Relaxed structures: Ge2Si

The amount of In in Ge2Si was varied, by putting it in place of one Ge atom (site 6 of 8) in cells of 48 and 12 atoms. In each cell the atoms and the lattice relaxed.

Ge2Si (P3m1), relaxed in PBEsol (VASP):
{"group": "P3m1", "cell": {"a": 3.951, "c": 19.306}, "sites": [["Ge", "1a", 0, 0, 0.6222], ["Ge", "1b", "1/3", "2/3", 0.1657], ["Ge", "1b", "1/3", "2/3", 0.6658], ["Ge", "1b", "1/3", "2/3", 0.7926], ["Ge", "1c", "2/3", "1/3", 0.3303], ["Ge", "1c", "2/3", "1/3", 0.4578], ["Ge", "1c", "2/3", "1/3", 0.836], ["Ge", "1c", "2/3", "1/3", 0.9631], ["Si", "1a", 0, 0, 0.0036], ["Si", "1a", 0, 0, 0.125], ["Si", "1a", 0, 0, 0.4981], ["Si", "1b", "1/3", "2/3", 0.2899]]}

In substituting for Ge (site 6 of 8) in Ge2Si (P3m1), 3.12% In, spin-polarized, relaxed in PBE (GPAW):
{"group": "P3m1", "cell": {"a": 8.037, "c": 19.642}, "sites": [["Ge", "1a", 0, 0, 0.324], ["Ge", "1a", 0, 0, 0.8365], ["Ge", "1a", 0, 0, 0.9638], ["Ge", "1b", "1/3", "2/3", 0.1654], ["Ge", "1b", "1/3", "2/3", 0.6705], ["Ge", "1b", "1/3", "2/3", 0.7958], ["Ge", "1c", "2/3", "1/3", 0.6218], ["Ge", "3d", 0.0018, 0.5009, 0.458], ["Ge", "3d", 0.169, 0.338, 0.6231], ["Ge", "3d", 0.3331, 0.1666, 0.6659], ["Ge", "3d", 0.3334, 0.1667, 0.7928], ["Ge", "3d", 0.336, 0.168, 0.164], ["Ge", "3d", 0.5001, 0.0001, 0.9638], ["Ge", "3d", 0.5002, 0.0004, 0.3296], ["Ge", "3d", 0.5005, 0.0011, 0.837], ["In", "1a", 0, 0, 0.4564], ["Si", "1b", "1/3", "2/3", 0.2897], ["Si", "1c", "2/3", "1/3", 0.003], ["Si", "1c", "2/3", "1/3", 0.1225], ["Si", "1c", "2/3", "1/3", 0.4979], ["Si", "3d", 0.1666, 0.3333, 0.1246], ["Si", "3d", 0.1667, 0.3335, 0.0041], ["Si", "3d", 0.1722, 0.3444, 0.5004], ["Si", "3d", 0.3339, 0.1669, 0.2877]]}

In substituting for Ge (site 6 of 8) in Ge2Si (P3m1), 12.5% In, spin-polarized, relaxed in PBE (GPAW):
12
Lattice="4.0282 0 0 -2.0141 -3.4885 0 0 0 -20.094" pbc="T T T"
Ge 2.014 -1.163 -19.365
Ge 2.014 -1.163 -16.867
Ge 0 -2.326 -16.024
Ge 0 -2.326 -13.533
Ge 0 0 -12.661
Si 0 0 -10.274
In 2.014 -1.163 -9.081
Ge 2.014 -1.163 -6.425
Si 0 -2.326 -5.638
Ge 0 -2.326 -3.203
Si 0 0 -2.417
Si 0 0 -0.051

In substituting for Ge (site 6 of 8) in Ge2Si (P3m1), 12.5% In, spin-polarized, relaxed in PBEsol (VASP):
12
Lattice="3.9712 0 0 -1.9856 -3.4391 0 0 0 -19.8195" pbc="T T T"
Ge 1.986 -1.146 -19.091
Ge 1.986 -1.146 -16.63
Ge 0 -2.293 -15.804
Ge 0 -2.293 -13.352
Ge 0 0 -12.499
Si 0 0 -10.14
In 1.986 -1.146 -8.956
Ge 1.986 -1.146 -6.338
Si 0 -2.293 -5.566
Ge 0 -2.293 -3.161
Si 0 0 -2.387
Si 0 0 -0.038
